Relaxed structures from a DFT study of Gd on Si's site in Si2CN4 (Aea2)

They can include metastable forms and reference structures, such as a clean host or a free molecule. Learned potentials proposed many of the starting structures, and made any amorphous part.

A periodic cell (24 C, 1 Gd, 96 N and 47 Si atoms, charge -1), relaxed in r2SCAN:
168
Lattice="0 -13.9259 0 0 0 -14.5487 10.9346 -6.963 -7.2743" pbc="T T T"
N 10.148 -16.962 -21.02
Si 7.645 -18.097 -19.37
Si 10.365 -16.724 -19.387
Si 8.768 -9.788 -19.402
N 8.378 -8.168 -19.135
C 8.149 -6.982 -19.108
C 10.922 -13.939 -19.009
N 7.9 -5.807 -18.998
N 10.724 -15.124 -18.936
N 10.283 -10.146 -18.652
N 8.867 -17.147 -18.608
N 7.549 -10.757 -18.645
Si 8.719 -16.763 -16.955
Si 7.705 -11.111 -16.97
Si 4.966 -9.771 -16.968
Si 10.432 -9.777 -16.98
Si 5.971 -4.125 -16.96
N 8.326 -15.137 -16.67
C 8.197 -13.939 -16.714
N 8.06 -12.74 -16.696
N 5.301 -8.134 -16.694
N 10.793 -8.148 -16.715
C 5.428 -6.935 -16.714
N 5.544 -5.735 -16.672
N 7.495 -17.73 -16.217
N 10.248 -17.105 -16.226
N 6.201 -10.724 -16.221
N 3.479 -10.201 -16.229
N 8.925 -10.145 -16.22
N 4.783 -3.11 -16.215
Si 10.401 -16.74 -14.558
Gd 0.336 -11.737 -14.629
Si 7.65 -18.074 -14.549
Si 4.928 -16.706 -14.532
Si 6.038 -11.07 -14.54
Si 3.283 -9.852 -14.531
Si 8.765 -9.778 -14.546
Si 2.252 -4.194 -14.549
C 2.785 -7.011 -14.372
N 2.741 -5.8 -14.368
N 10.748 -15.102 -14.303
C 5.454 -13.885 -14.29
C 10.922 -13.91 -14.314
N 5.628 -12.692 -14.276
N 2.843 -8.213 -14.327
N 8.36 -8.159 -14.285
C 8.18 -6.967 -14.305
N 7.994 -5.778 -14.263
N 5.27 -15.076 -14.244
N 0.019 -1.346 -14.19
N 6.148 -17.677 -13.796
N 8.882 -17.116 -13.828
N 7.567 -10.763 -13.793
N 4.863 -10.056 -13.809
N 10.28 -10.109 -13.79
N 0.717 -3.949 -13.795
N 3.42 -3.17 -13.784
N 2.229 -10.893 -13.749
Si 8.71 -16.719 -12.165
Si 2.246 -11.095 -12.099
Si 7.707 -11.088 -12.11
Si 4.965 -9.749 -12.121
Si 10.434 -9.748 -12.112
Si 0.559 -4.193 -12.101
Si 5.994 -4.115 -12.123
Si 3.263 -2.805 -12.112
N 8.255 -15.1 -11.992
C 10.929 -20.843 -11.878
C 8.174 -13.902 -11.913
C 5.466 -6.931 -11.872
N 5.605 -5.734 -11.871
N 2.889 -15.115 -11.824
C 2.715 -13.922 -11.786
N 8.085 -12.704 -11.783
N 5.323 -8.126 -11.808
N 10.82 -8.12 -11.849
N 2.522 -12.736 -11.683
N 0.18 -5.785 -11.718
N 7.51 -17.682 -11.38
N 10.234 -17.01 -11.432
N 0.688 -10.743 -11.394
N 6.188 -10.724 -11.374
N 8.92 -10.109 -11.366
N 2.07 -3.798 -11.361
N 4.784 -3.152 -11.367
N 3.465 -10.125 -11.344
Si 7.656 -18.097 -9.712
Si 4.944 -16.728 -9.692
Si 10.353 -16.672 -9.735
Si 0.54 -11.092 -9.715
Si 6.023 -11.092 -9.701
Si 3.296 -9.764 -9.682
Si 8.772 -9.798 -9.675
Si 2.224 -4.137 -9.684
N 7.902 -5.835 -9.583
N 10.395 -14.993 -9.486
C 0.017 -13.915 -9.463
C 5.473 -13.908 -9.466
C 10.854 -13.881 -9.483
C 8.175 -7.002 -9.495
N 5.304 -15.1 -9.436
N 0.172 -12.721 -9.42
N 5.637 -12.714 -9.437
N 8.443 -8.173 -9.374
N 2.931 -8.14 -9.398
C 2.768 -6.947 -9.426
N 2.608 -5.752 -9.388
N 2.054 -10.722 -8.953
N 6.154 -17.7 -8.942
N 8.91 -17.227 -8.925
N 7.536 -10.757 -8.945
N 10.266 -10.223 -8.934
N 4.814 -10.126 -8.942
N 0.709 -3.775 -8.939
N 3.429 -3.15 -8.942
Si 8.686 -16.746 -7.259
Si 2.211 -11.076 -7.276
Si 7.691 -11.132 -7.269
Si 4.973 -9.771 -7.271
Si 0.549 -4.133 -7.264
Si 5.983 -4.136 -7.264
Si 3.267 -2.795 -7.268
N 8.072 -15.157 -7.217
Si 10.463 -9.888 -7.248
C 8.073 -13.957 -7.129
N 2.875 -15.098 -7.004
C 2.731 -13.901 -7.038
N 8.051 -12.755 -6.995
N 2.583 -12.706 -7.012
N 5.358 -8.153 -6.99
C 5.46 -6.952 -7.037
N 9.577 -6.287 -6.951
N 0.158 -5.753 -6.992
N 5.549 -5.751 -7.024
C 10.206 -7.31 -6.945
N 7.48 -17.741 -6.495
N 0.698 -10.718 -6.526
N 6.179 -10.75 -6.521
N 8.919 -10.188 -6.518
N 3.447 -10.113 -6.545
N 2.063 -3.777 -6.519
N 4.776 -3.147 -6.517
Si 3.302 -9.769 -4.868
Si 4.94 -16.717 -4.843
Si 0.534 -11.057 -4.841
Si 6.029 -11.088 -4.842
Si 2.227 -4.128 -4.843
N 5.325 -15.093 -4.582
C 5.472 -13.898 -4.601
N 0.101 -12.679 -4.572
N 5.609 -12.701 -4.555
N 2.879 -8.152 -4.577
C 2.754 -6.952 -4.61
N 2.625 -5.752 -4.587
N 2.119 -10.802 -4.169
N 6.128 -17.694 -4.082
N 4.822 -10.096 -4.109
N 0.711 -3.772 -4.098
N 3.42 -3.13 -4.091
Si 2.184 -11.036 -2.459
Si 0.584 -4.151 -2.423
Si 3.27 -2.751 -2.416
N 2.933 -15.018 -2.203
N 0.368 -5.798 -2.157
C 2.602 -13.865 -2.114
N 2.231 -12.711 -1.957
N 0.717 -10.541 -1.869
N 2.072 -3.724 -1.657

A periodic cell (12 C, 1 Gd, 48 N and 23 Si atoms, charge -1), relaxed in r2SCAN:
84
Lattice="10.9346 0 0 5.4673 -6.963 -7.2743 5.4673 6.963 -7.2743" pbc="T T T"
C 16.364 0.057 -14.368
C 10.959 -0.413 -13.615
N 10.936 0.53 -12.863
N 19.255 -1.183 -11.861
N 13.808 -1.118 -11.932
C 19.087 0.011 -11.921
N 18.891 1.198 -11.933
C 13.699 0.078 -11.785
N 13.605 1.267 -11.579
Si 7.698 -4.204 -9.794
Si 13.17 -4.084 -9.696
Si 15.952 -2.879 -9.726
Si 10.383 -2.773 -9.711
Si 16.921 2.753 -9.739
Si 11.465 2.869 -9.726
Si 8.678 4.098 -9.666
Si 14.234 4.187 -9.712
C 16.462 -0.077 -9.484
C 10.911 0.052 -9.48
N 16.531 1.126 -9.531
N 16.395 -1.277 -9.377
N 10.657 -1.127 -9.448
N 11.158 1.232 -9.431
N 17.08 -4.006 -9.205
N 11.65 -3.698 -8.969
N 8.884 -3.224 -8.979
N 12.968 3.28 -8.973
N 15.715 3.706 -8.974
N 10.222 3.794 -8.957
N 14.429 -3.186 -8.922
N 7.496 3.069 -8.945
Si 11.474 -4.079 -7.297
Si 8.685 -2.923 -7.28
Si 14.16 -2.664 -7.277
N 13.506 -1.099 -7.286
Si 7.679 2.731 -7.262
Si 13.143 2.92 -7.302
Si 15.934 4.093 -7.317
Si 10.372 4.185 -7.295
Gd 5.64 -4.739 -7.167
C 13.532 0.102 -7.174
N 5.535 5.682 -7.226
N 11.119 -5.721 -7.079
N 10.674 5.834 -7.059
N 8.225 -1.292 -7.028
C 8.173 -0.088 -7.037
N 8.123 1.123 -6.985
N 13.539 1.299 -7.024
N 10.265 -3.112 -6.558
N 11.632 3.274 -6.552
N 14.39 3.864 -6.575
N 7.624 -3.977 -6.503
N 12.986 -3.726 -6.543
N 6.15 3.059 -6.521
N 8.865 3.78 -6.547
N 15.604 -2.871 -6.446
Si 13.122 -4.115 -4.871
Si 10.409 -2.767 -4.877
Si 11.483 2.879 -4.88
Si 8.741 4.215 -4.88
Si 14.23 4.178 -4.896
Si 7.699 -4.119 -4.83
Si 4.88 -2.708 -4.797
Si 6.029 2.836 -4.824
C 10.946 0.051 -4.679
N 11.044 1.252 -4.693
N 10.844 -1.151 -4.612
C 5.439 0.057 -4.398
N 5.712 1.23 -4.428
N 5.166 -1.112 -4.281
N 13.054 3.143 -4.206
N 10.263 3.873 -4.157
N 11.604 -3.773 -4.123
N 6.149 -3.708 -4.125
N 3.388 -3.198 -4.055
N 8.892 -3.075 -4.116
N 7.547 3.239 -4.097
N 4.811 3.846 -4.128
N 2.724 1.139 -2.292
C 2.742 -0.065 -2.221
C 8.267 0.054 -2.167
N 2.757 -1.266 -2.084
N 8.481 -1.13 -2.138
N 8.077 1.248 -2.117

A periodic cell (24 C, 1 Gd, 96 N and 47 Si atoms, charge -1), relaxed in r2SCAN:
168
Lattice="0 -13.9259 0 0 0 -14.5487 10.9346 -6.963 -7.2743" pbc="T T T"
N 10.922 -8.265 -21.78
N 10.119 -16.9 -20.985
C 10.914 -7.426 -20.862
N 10.924 -20.428 -20.09
Si 7.643 -18.076 -19.381
Si 8.733 -9.786 -19.418
Si 10.345 -16.68 -19.344
C 8.133 -6.985 -19.167
N 8.293 -8.181 -19.14
N 7.943 -5.797 -19.145
C 10.891 -13.9 -18.981
N 10.645 -15.075 -18.874
N 7.536 -10.784 -18.666
N 10.254 -10.113 -18.668
N 8.849 -17.141 -18.586
Si 7.685 -11.142 -16.988
Si 4.923 -9.838 -16.969
Si 10.399 -9.752 -16.988
Si 5.979 -4.198 -16.962
Si 8.691 -16.781 -16.927
C 10.924 -20.857 -16.751
C 8.173 -13.969 -16.708
N 8.082 -12.766 -16.734
N 5.293 -8.213 -16.68
N 10.734 -8.124 -16.718
C 5.444 -7.019 -16.733
N 5.595 -5.823 -16.725
N 8.259 -15.17 -16.618
N 7.488 -17.78 -16.195
N 10.229 -17.104 -16.213
N 6.165 -10.802 -16.243
N 3.412 -10.228 -16.242
N 8.893 -10.157 -16.238
N 4.76 -3.24 -16.209
Si 6.01 -11.14 -14.561
Si 8.735 -9.811 -14.559
Si 7.646 -18.11 -14.519
Si 4.911 -16.784 -14.541
Si 10.386 -16.754 -14.541
Si 3.231 -9.924 -14.543
Si 2.209 -4.26 -14.531
Gd 0.209 -11.787 -14.423
N 5.267 -15.152 -14.291
N 10.726 -15.119 -14.266
C 5.454 -13.961 -14.317
C 10.916 -13.93 -14.327
N 5.645 -12.77 -14.285
N 2.805 -8.284 -14.288
N 8.343 -8.191 -14.286
C 2.716 -7.083 -14.303
C 8.177 -6.998 -14.284
N 2.635 -5.874 -14.258
N 8.007 -5.806 -14.216
N 6.136 -17.733 -13.773
N 8.869 -17.131 -13.798
N 2.164 -10.964 -13.755
N 7.532 -10.797 -13.816
N 10.251 -10.154 -13.807
N 4.815 -10.144 -13.831
N 0.68 -3.918 -13.799
N 3.398 -3.228 -13.796
Si 4.948 -9.777 -12.157
Si 8.728 -16.771 -12.12
Si 2.239 -11.113 -12.085
Si 7.672 -11.134 -12.135
Si 10.418 -9.815 -12.126
Si 0.536 -4.154 -12.106
Si 5.982 -4.145 -12.094
Si 3.258 -2.787 -12.135
N 2.906 -15.076 -11.921
N 8.327 -15.15 -11.853
C 8.183 -13.953 -11.879
N 5.371 -8.155 -11.915
C 5.476 -6.956 -11.882
C 2.779 -13.882 -11.772
N 8.034 -12.757 -11.843
N 10.816 -8.199 -11.842
N 5.585 -5.758 -11.783
N 0.198 -5.757 -11.729
N 2.67 -12.696 -11.568
N 7.511 -17.739 -11.354
N 10.246 -17.121 -11.409
N 6.158 -10.754 -11.392
N 0.686 -10.7 -11.388
N 8.895 -10.168 -11.395
N 3.441 -10.079 -11.374
N 2.045 -3.742 -11.37
N 4.774 -3.149 -11.37
Si 7.667 -18.102 -9.675
Si 10.448 -16.875 -9.705
Si 4.931 -16.724 -9.694
Si 0.528 -11.077 -9.716
Si 6.005 -11.095 -9.713
Si 8.762 -9.827 -9.716
Si 3.283 -9.739 -9.705
Si 2.203 -4.107 -9.7
C 5.465 -13.907 -9.459
N 8.444 -8.183 -9.47
C 8.214 -7.002 -9.459
C 2.762 -6.919 -9.45
N 10.832 -15.252 -9.383
N 5.266 -15.095 -9.432
N 0.175 -12.706 -9.422
N 5.669 -12.722 -9.415
N 2.959 -8.107 -9.409
N 7.997 -5.815 -9.38
N 2.571 -5.73 -9.427
N 2.042 -10.689 -8.966
N 7.513 -10.737 -8.961
N 10.244 -10.279 -8.97
N 4.794 -10.127 -8.963
N 0.689 -3.749 -8.958
N 6.153 -17.689 -8.94
N 8.93 -17.211 -8.909
N 3.42 -3.152 -8.939
Si 8.676 -16.683 -7.267
N 8.053 -15.106 -7.275
Si 2.207 -11.077 -7.3
Si 7.682 -11.096 -7.287
Si 10.441 -9.872 -7.311
Si 4.958 -9.77 -7.291
Si 0.533 -4.145 -7.292
Si 5.974 -4.124 -7.261
Si 3.253 -2.795 -7.264
C 8.074 -13.907 -7.156
C 2.728 -13.904 -7.06
N 2.597 -12.707 -7.072
C 5.458 -6.947 -7.051
N 0.171 -5.776 -7.056
N 2.858 -15.102 -6.991
N 8.077 -12.71 -6.998
N 5.35 -8.148 -7.02
N 5.567 -5.747 -7.025
N 3.442 -10.122 -6.556
N 7.484 -17.707 -6.508
N 0.693 -10.741 -6.541
N 6.168 -10.741 -6.537
N 8.907 -10.142 -6.542
N 2.043 -3.786 -6.532
N 4.764 -3.151 -6.508
Si 0.545 -11.129 -4.866
Si 6.018 -11.122 -4.865
Si 3.29 -9.813 -4.872
Si 2.2 -4.183 -4.864
Si 4.912 -16.753 -4.821
N 0.151 -12.767 -4.67
C 5.45 -13.94 -4.607
N 5.64 -12.751 -4.634
N 2.898 -8.196 -4.573
C 2.744 -7.002 -4.635
N 2.591 -5.807 -4.638
C 0.016 -0.037 -4.646
N 5.258 -15.128 -4.521
N 2.104 -10.831 -4.183
N 6.127 -17.724 -4.08
N 4.803 -10.16 -4.111
N 0.682 -3.855 -4.113
N 3.4 -3.22 -4.088
Si 2.215 -11.201 -2.493
Si 0.533 -4.266 -2.443
Si 3.236 -2.905 -2.402
C 2.758 -14.024 -2.206
N 2.681 -12.822 -2.239
C 0.035 -7.096 -2.196
N 0.17 -5.896 -2.228
N 2.836 -15.224 -2.103
N 0.673 -10.99 -1.895
N 2.043 -3.915 -1.67

A periodic cell (12 C, 48 N and 24 Si atoms), relaxed in HSE06:
84
Lattice="10.9346 0 0 5.4673 -6.963 -7.2743 5.4673 6.963 -7.2743" pbc="T T T"
C 10.934 0 -14.317
C 16.402 0 -14.317
N 13.825 -1.188 -11.864
N 19.292 -1.188 -11.864
C 13.668 0 -11.892
C 19.135 0.001 -11.892
N 13.51 1.188 -11.867
N 18.977 1.189 -11.867
Si 7.673 -4.146 -9.696
Si 13.14 -4.146 -9.696
Si 10.406 -2.816 -9.697
Si 15.873 -2.816 -9.697
Si 11.464 2.817 -9.697
Si 16.931 2.816 -9.697
Si 8.73 4.146 -9.695
Si 14.197 4.146 -9.695
C 10.935 0 -9.468
C 16.402 0 -9.468
N 10.777 -1.188 -9.443
N 16.244 -1.188 -9.443
N 11.091 1.188 -9.44
N 16.559 1.188 -9.439
N 11.625 -3.783 -8.947
N 17.092 -3.783 -8.947
N 8.892 -3.179 -8.946
N 14.359 -3.179 -8.945
N 7.51 3.179 -8.946
N 12.978 3.179 -8.946
N 10.245 3.784 -8.947
N 15.712 3.784 -8.947
Si 5.997 -4.147 -7.272
Si 11.463 -4.147 -7.272
Si 8.73 -2.817 -7.271
Si 14.197 -2.816 -7.27
Si 7.673 2.817 -7.271
Si 13.14 2.817 -7.271
Si 10.406 4.146 -7.272
Si 15.873 4.147 -7.272
N 5.624 -5.775 -7.015
N 11.091 -5.775 -7.015
N 8.357 -1.188 -7.014
N 13.825 -1.188 -7.014
C 8.201 0 -7.043
C 13.668 0 -7.043
N 8.043 1.188 -7.018
N 13.51 1.188 -7.018
N 5.31 5.775 -7.018
N 10.777 5.775 -7.018
N 7.511 -3.784 -6.522
N 12.978 -3.784 -6.522
N 10.245 -3.179 -6.523
N 15.713 -3.179 -6.523
N 6.158 3.18 -6.522
N 11.625 3.18 -6.522
N 8.892 3.784 -6.52
N 14.359 3.784 -6.52
Si 7.673 -4.146 -4.847
Si 13.14 -4.146 -4.847
Si 4.938 -2.817 -4.848
Si 10.406 -2.817 -4.848
Si 5.997 2.815 -4.847
Si 11.464 2.816 -4.847
Si 8.73 4.147 -4.845
Si 14.197 4.147 -4.845
N 5.309 -1.189 -4.593
N 10.777 -1.188 -4.593
C 5.467 -0.001 -4.618
C 10.934 0 -4.618
N 5.624 1.188 -4.59
N 11.091 1.188 -4.59
N 6.158 -3.783 -4.097
N 11.625 -3.783 -4.097
N 3.424 -3.179 -4.096
N 8.892 -3.179 -4.096
N 7.511 3.179 -4.097
N 12.978 3.179 -4.097
N 4.778 3.783 -4.098
N 10.246 3.783 -4.098
N 2.891 -1.188 -2.165
N 8.358 -1.188 -2.165
C 2.734 0 -2.193
C 8.201 0 -2.193
N 2.576 1.188 -2.168
N 8.043 1.188 -2.168

A periodic cell (12 C, 1 Gd, 48 N and 23 Si atoms, charge +3), relaxed in HSE06:
84
Lattice="10.9346 0 0 5.4673 -6.963 -7.2743 5.4673 6.963 -7.2743" pbc="T T T"
C 16.381 -0.067 -14.443
C 10.637 0.031 -13.851
N 13.675 1.198 -12.355
C 13.697 0.011 -12.115
N 13.718 -1.16 -11.88
N 18.808 1.159 -11.873
N 19.389 -1.174 -11.769
C 19.107 -0.005 -11.841
N 15.745 -3.029 -11.368
N 11.75 3.024 -11.186
Si 13.229 -4.226 -9.806
Si 8.863 4.148 -9.762
Si 7.655 -4.17 -9.691
Si 10.443 -2.813 -9.688
Si 15.93 -2.659 -9.672
Si 16.995 2.936 -9.698
Si 14.229 4.061 -9.614
N 16.591 1.313 -9.466
Si 11.546 2.726 -9.527
N 10.652 -1.192 -9.418
C 16.343 0.142 -9.427
N 16.064 -1.026 -9.336
C 10.922 -0.029 -9.328
N 11.187 1.125 -9.172
N 17.105 -3.701 -9.064
N 14.433 -3.303 -8.962
N 7.587 3.295 -8.975
N 8.979 -3.366 -8.912
N 10.323 3.771 -8.917
N 15.778 3.911 -8.922
N 11.856 -3.558 -8.81
N 13.071 3.092 -8.819
Si 13.313 -2.748 -7.783
N 10.918 -5.84 -7.381
N 13.341 -1.164 -7.394
Si 8.732 -2.723 -7.34
Si 7.714 2.898 -7.301
Si 11.345 -4.256 -7.216
N 8.454 -1.1 -7.234
C 8.25 0.085 -7.168
Si 10.466 4.102 -7.229
Si 15.916 4.235 -7.231
C 13.462 0.011 -7.133
N 8.063 1.256 -7.066
Si 13.207 2.794 -7.134
N 5.383 5.875 -7.052
N 10.909 5.723 -6.967
N 13.593 1.154 -6.825
N 12.886 -3.83 -6.532
N 10.134 -3.258 -6.474
N 11.644 3.099 -6.45
N 6.199 3.228 -6.539
N 8.93 3.828 -6.521
N 14.413 3.823 -6.473
N 5.022 -5.75 -6.409
N 6.13 -2.875 -6.358
N 7.284 -3.322 -6.267
Si 13.193 -4.141 -4.863
Si 6.037 2.792 -4.892
Si 8.762 4.199 -4.859
Si 10.416 -2.781 -4.829
Si 11.474 2.856 -4.75
Si 14.255 4.156 -4.796
Si 7.749 -4.209 -4.719
Si 5.21 -2.897 -4.723
N 10.63 -1.08 -4.742
C 5.592 -0.049 -4.602
N 5.72 1.142 -4.622
N 5.471 -1.245 -4.513
C 10.815 0.083 -4.546
N 3.594 -3.245 -4.191
N 10.956 1.259 -4.233
N 11.72 -3.615 -4.09
N 7.564 3.145 -4.147
N 13.065 3.115 -4.106
N 4.847 3.728 -4.058
N 8.96 -3.237 -4.008
N 3.089 -1.118 -2.336
N 8.203 -1.265 -2.204
C 8.124 -0.091 -2.235
C 2.643 -0.027 -2.198
N 8.205 1.137 -2.169
N 2.117 1.076 -2.014
Gd 10.613 1.347 -1.451

A periodic cell (12 C, 1 Gd, 48 N and 23 Si atoms, charge +2, net moment 1 μB), relaxed in HSE06:
84
Lattice="10.9346 0 0 5.4673 -6.963 -7.2743 5.4673 6.963 -7.2743" pbc="T T T"
C 16.379 -0.06 -14.451
C 10.652 -0.052 -13.8
N 13.69 1.2 -12.263
C 13.695 0.014 -12.064
N 13.698 -1.17 -11.855
C 19.098 0.002 -11.855
N 18.801 1.167 -11.883
N 19.37 -1.171 -11.791
N 15.747 -3.016 -11.385
N 11.765 3.056 -11.195
Si 13.241 -4.234 -9.808
Si 8.872 4.156 -9.781
Si 7.664 -4.166 -9.702
Si 10.434 -2.805 -9.681
Si 15.93 -2.638 -9.693
Si 17.011 2.944 -9.712
Si 11.555 2.745 -9.553
Si 14.242 4.049 -9.629
C 16.335 0.156 -9.451
N 16.619 1.317 -9.487
N 10.665 -1.18 -9.432
N 16.016 -1.001 -9.366
C 10.927 -0.016 -9.345
N 11.188 1.141 -9.194
N 17.123 -3.655 -9.11
N 14.446 -3.305 -8.961
N 7.599 3.293 -8.983
N 8.984 -3.375 -8.911
N 10.326 3.779 -8.922
N 15.786 3.889 -8.922
N 11.864 -3.552 -8.815
N 13.072 3.105 -8.82
Gd 16.081 -5.494 -8.563
Si 13.315 -2.746 -7.791
N 10.936 -5.835 -7.397
N 13.328 -1.158 -7.413
Si 8.64 -2.779 -7.307
N 8.447 -1.12 -7.315
Si 7.725 2.867 -7.308
Si 11.333 -4.241 -7.22
C 8.261 0.059 -7.208
Si 10.459 4.104 -7.236
Si 15.934 4.193 -7.231
C 13.452 0.015 -7.149
N 8.106 1.239 -7.078
Si 13.202 2.803 -7.141
N 10.895 5.73 -6.97
N 5.441 5.816 -7.029
N 13.585 1.158 -6.84
N 12.885 -3.824 -6.539
N 10.116 -3.265 -6.479
N 11.644 3.111 -6.454
N 6.204 3.173 -6.538
N 8.924 3.826 -6.527
N 14.421 3.814 -6.478
N 6.003 -2.923 -6.391
N 4.999 -5.85 -6.295
N 7.288 -3.401 -6.324
Si 13.208 -4.123 -4.869
Si 6.04 2.776 -4.878
Si 8.756 4.209 -4.867
Si 7.734 -4.165 -4.796
Si 5.243 -2.871 -4.781
Si 10.408 -2.778 -4.84
N 10.633 -1.076 -4.756
Si 11.475 2.858 -4.752
Si 14.264 4.158 -4.803
C 10.814 0.088 -4.554
C 5.57 -0.039 -4.5
N 5.708 1.156 -4.532
N 5.424 -1.223 -4.376
N 10.957 1.265 -4.253
N 3.608 -3.232 -4.206
N 11.73 -3.598 -4.1
N 7.575 3.135 -4.147
N 13.078 3.105 -4.123
N 4.857 3.751 -4.063
N 8.971 -3.245 -4.011
N 3.054 -1.114 -2.327
N 8.245 -1.259 -2.2
C 8.174 -0.086 -2.22
C 2.606 -0.024 -2.186
N 8.251 1.144 -2.134
N 2.083 1.082 -2

A periodic cell (12 C, 1 Gd, 48 N and 23 Si atoms, net moment 1 μB), relaxed in HSE06:
84
Lattice="10.9346 0 0 5.4673 -6.963 -7.2743 5.4673 6.963 -7.2743" pbc="T T T"
C 16.369 0.029 -14.354
C 10.791 -0.376 -13.485
N 10.774 0.597 -12.794
N 13.707 -1.161 -11.967
N 19.222 -1.209 -11.873
C 19.047 -0.02 -11.906
N 18.842 1.162 -11.9
C 13.673 0.034 -11.84
N 13.635 1.225 -11.681
Si 7.619 -4.093 -9.764
Si 15.856 -2.729 -9.761
Si 13.149 -4.119 -9.735
Si 10.397 -2.802 -9.733
Si 11.491 2.829 -9.708
Si 16.959 2.871 -9.738
Si 8.759 4.17 -9.728
Si 14.224 4.179 -9.711
N 10.705 -1.158 -9.48
N 16.052 -1.072 -9.469
C 10.917 0.024 -9.485
C 16.377 0.079 -9.497
N 16.697 1.233 -9.467
N 11.123 1.205 -9.421
N 17.061 -3.687 -9.134
N 11.635 -3.756 -8.989
N 8.903 -3.241 -8.985
N 14.341 -3.127 -8.998
N 13.001 3.211 -8.965
N 7.522 3.264 -8.967
N 10.267 3.822 -8.977
N 15.729 3.795 -8.975
Gd 6.006 -5.14 -7.426
Si 11.46 -4.121 -7.316
Si 8.708 -2.878 -7.292
Si 14.153 -2.773 -7.334
Si 7.69 2.788 -7.315
Si 13.148 2.854 -7.292
Si 15.91 4.126 -7.302
Si 10.403 4.167 -7.295
N 11.064 -5.746 -7.085
N 8.27 -1.241 -7.083
C 8.188 -0.045 -7.133
C 13.673 0.035 -7.067
N 8.106 1.157 -7.14
N 5.42 5.748 -7.122
N 13.843 -1.154 -7.05
N 13.505 1.218 -7.023
N 10.725 5.807 -7.034
N 12.992 -3.781 -6.557
N 10.283 -3.117 -6.57
N 6.164 3.102 -6.56
N 11.633 3.22 -6.552
N 8.885 3.783 -6.568
N 14.383 3.802 -6.561
N 7.629 -3.922 -6.5
N 15.603 -3.316 -6.507
Si 13.136 -4.146 -4.871
Si 4.969 -2.851 -4.854
Si 10.425 -2.752 -4.892
Si 6.008 2.798 -4.876
Si 11.445 2.876 -4.872
Si 14.21 4.145 -4.89
Si 8.707 4.188 -4.906
Si 7.741 -4.134 -4.832
N 5.318 -1.204 -4.797
N 10.813 -1.122 -4.655
C 5.484 -0.019 -4.704
C 10.897 0.074 -4.659
N 5.642 1.163 -4.569
N 10.977 1.27 -4.603
N 13.026 3.108 -4.188
N 10.241 3.91 -4.179
N 6.209 -3.747 -4.094
N 11.644 -3.713 -4.132
N 3.452 -3.211 -4.112
N 8.927 -3.104 -4.111
N 7.526 3.169 -4.14
N 4.797 3.796 -4.142
N 2.983 -1.098 -2.306
N 8.379 -1.151 -2.168
C 2.629 0.03 -2.168
C 8.233 0.036 -2.182
N 8.112 1.233 -2.127
N 2.23 1.172 -1.963

A periodic cell (12 C, 1 Gd, 48 N and 23 Si atoms, charge -1), relaxed in HSE06:
84
Lattice="10.9346 0 0 5.4673 -6.963 -7.2743 5.4673 6.963 -7.2743" pbc="T T T"
C 16.355 0.044 -14.361
C 10.897 -0.406 -13.609
N 10.877 0.541 -12.889
N 13.721 -1.148 -11.989
N 19.241 -1.21 -11.889
C 19.076 -0.018 -11.922
N 18.875 1.163 -11.911
C 13.678 0.045 -11.832
N 13.636 1.23 -11.634
Si 7.645 -4.107 -9.768
Si 15.86 -2.736 -9.762
Si 13.161 -4.125 -9.722
Si 10.412 -2.793 -9.736
Si 11.475 2.848 -9.736
Si 16.969 2.842 -9.742
Si 8.745 4.179 -9.716
Si 14.224 4.157 -9.714
N 10.721 -1.147 -9.487
N 15.973 -1.065 -9.497
C 10.911 0.038 -9.498
C 16.365 0.063 -9.512
N 16.748 1.198 -9.476
N 11.091 1.224 -9.439
N 17.106 -3.647 -9.177
N 11.646 -3.745 -8.989
N 8.925 -3.239 -8.99
N 14.385 -3.198 -8.964
N 7.522 3.242 -8.959
N 12.984 3.21 -8.975
N 15.716 3.727 -8.982
N 10.262 3.83 -8.974
Gd 5.807 -4.863 -7.331
Si 11.468 -4.1 -7.309
Si 8.718 -2.891 -7.294
Si 14.184 -2.774 -7.291
Si 7.694 2.776 -7.308
Si 13.148 2.847 -7.301
Si 15.926 4.088 -7.317
Si 10.405 4.176 -7.298
N 13.633 -1.171 -7.158
N 5.48 5.684 -7.211
N 11.035 -5.729 -7.1
N 8.259 -1.25 -7.101
C 8.196 -0.053 -7.13
C 13.583 0.024 -7.118
N 8.135 1.151 -7.117
N 13.518 1.222 -7.031
N 10.732 5.818 -7.031
N 12.983 -3.794 -6.556
N 10.292 -3.09 -6.569
N 11.638 3.229 -6.554
N 8.887 3.784 -6.571
N 14.39 3.798 -6.575
N 7.667 -3.938 -6.497
N 15.622 -3.094 -6.491
N 6.167 3.061 -6.55
Si 13.143 -4.141 -4.878
Si 4.929 -2.799 -4.87
Si 10.428 -2.751 -4.887
Si 6.021 2.805 -4.858
Si 11.463 2.885 -4.87
Si 14.227 4.144 -4.904
Si 8.716 4.199 -4.911
Si 7.736 -4.134 -4.833
N 10.81 -1.118 -4.626
C 10.908 0.077 -4.646
N 10.996 1.274 -4.609
N 5.272 -1.162 -4.532
C 5.46 0.016 -4.54
N 5.641 1.205 -4.478
N 13.052 3.103 -4.201
N 10.247 3.915 -4.185
N 6.19 -3.739 -4.126
N 11.638 -3.73 -4.133
N 3.426 -3.202 -4.09
N 8.925 -3.1 -4.116
N 7.543 3.188 -4.128
N 4.815 3.826 -4.15
N 2.942 -1.113 -2.252
N 8.405 -1.17 -2.152
C 8.235 0.014 -2.187
N 8.082 1.207 -2.155
C 2.615 0.03 -2.146
N 2.252 1.181 -1.984
